Computed properties of Hf3Ta2AlC2 (P3m1)

Hf3Ta2AlC2 was modelled from Zr3Ta2AlC2 (P3m1; itself made from TiTaAlC by substitution) by replacing Zr by Hf.

We optimised the atoms and lattice with plane-wave r2SCAN in our DFT code, keeping the symmetry. We then ran the hybrid HSE06 (our DFT code) on the result. For comparison we relaxed it with PBEsol (our DFT code) and the machine-learned potential PET-OMat-S.

Computing times, on virtual CPUs of a shared AMD EPYC server
Method | k-points | One run
r2SCAN (our DFT code) | 14×14×3 | 2 min on 1 CPU
r2SCAN (GPAW) | 14×14×3 | not given
PBEsol (our DFT code) | 14×14×3 | 72 s on 1 CPU
SCAN (GPAW) | 14×14×3 | not given
TASK (VASP) | 14×14×3 | not given
HSE06 (our DFT code) | 11×11×3 | 63 s on 8 CPUs
PET-OMat-S | n/a | under 1 s on 1 CPU
One run is the wall time to compute the 8-atom cell from scratch, at fixed geometry with those k-points, plus any analysis of its bands, orbitals and charges, which differs between methods.

The formation energy's elemental references include diamond-cubic C. HSE06 tends to make a metal's bands too wide and its moments too large, so a GGA is often nearer to measurement. The density of states is a broadened average over interpolated bands, and can be 20% or more from the value at the Fermi level itself.

The crystal is trigonal (P3m1). Its primitive cell in extended XYZ format, in Å:
8
Lattice="3.1682 0 0 -1.5841 2.7437 0 0 0 14.8166" pbc="T T T"
C 0 0 7.574
C 0 0 14.625
Al 0 1.829 11
Hf 1.584 0.915 3.804
Hf 1.584 0.915 13.367
Hf 0 1.829 1.155
Ta 0 1.829 6.348
Ta 1.584 0.915 8.801

Method | Formation energy (eV/atom) | Volume per atom (Å³) | Density of states at E_F (states/eV per atom)
r2SCAN | −0.579 | 16.10 | 0.56
HSE06 | n/a | n/a | 0.47
PBEsol | −0.532 | 15.80 | 0.58
PET-OMat-S | −0.524 | 16.30 | n/a

It has no band gap in r2SCAN, and the states at the Fermi level are mainly Hf d and Ta d. It has none in HSE06 either.

At 0 K, PBEsol finds it unstable against strain.